Crystal record: CaNb2S6 (C2/m)

CaNb2S6 was built from CaNb2O6 (C2/m) by replacing O by S.

How was it computed?
The geometry is from r2SCAN (VASP, 520 eV cutoff) under symmetry constraints. Single-point runs followed with the hybrid HSE06 (VASP). Values from PBEsol (VASP) and the machine-learned potential MACE-MPA-0 follow a separate relaxation.

Computing times, on virtual CPUs of a shared AMD EPYC server
Method | k-points | One run
r2SCAN (VASP) | 6×6×3 | 4 min on 4 CPUs
PBEsol (VASP) | 6×6×3 | 3.5 min on 1 CPU
SCAN (VASP) | 6×6×3 | 11 min on 2 CPUs
MS-B86bl (VASP) | 6×6×3 | 2.4 min on 6 CPUs
HSE06 (VASP) | 3×3×2 | 4.3 min on 12 CPUs
MACE-MPA-0 | n/a | under 1 s on 1 CPU
One run is the wall time to compute the 9-atom cell from scratch, at fixed geometry with those k-points, plus any analysis of its bands, orbitals and charges, which differs between methods.

The formation energy's elemental references include the S8 molecule.

Where are the atoms?
The crystal is monoclinic, C2/m (No. 12), with a = 11.951 Å, b = 4.620 Å, c = 8.838 Å, β = 115.2°. Its sites are S 4i (0.0126, 0, 0.691), 4i (0.3077, 0, 0.450), 4i (0.6632, 0, 0.108); Ca 2a (0, 0, 0); Nb 4i (0.1806, 0, 0.633). Ca has 6 S at 2.80 to 2.91 Å; Nb has 6 S at 2.26 to 2.81 Å.

What is known of its stability?
At 0 K, PBEsol finds no imaginary vibration at the zone centre, though MACE-MPA-0 finds a vibration that is very soft or unstable.

What does the calculation predict?
Band gap (eV): r2SCAN gives 1.23, HSE06 gives 1.73, PBEsol gives 0.80
Formation energy (eV/atom): r2SCAN gives −1.246, PBEsol gives −1.051, MACE-MPA-0 gives −1.014
Volume per atom (Å³): r2SCAN gives 24.52, PBEsol gives 23.66, MACE-MPA-0 gives 24.62
Bulk modulus (GPa): r2SCAN gives 47, PBEsol gives 43
Harmonic-mean electron mass (m_e): r2SCAN gives 1.111, PBEsol gives 0.932
Harmonic-mean hole mass (m_e): r2SCAN gives 0.75, PBEsol gives 0.55
Shear modulus (GPa): r2SCAN gives 20, PBEsol gives 16
Debye temperature from elasticity (K): r2SCAN gives 290, PBEsol gives 260

In r2SCAN the gap is indirect; the valence edge is mainly S p; the conduction edge is mainly Nb d.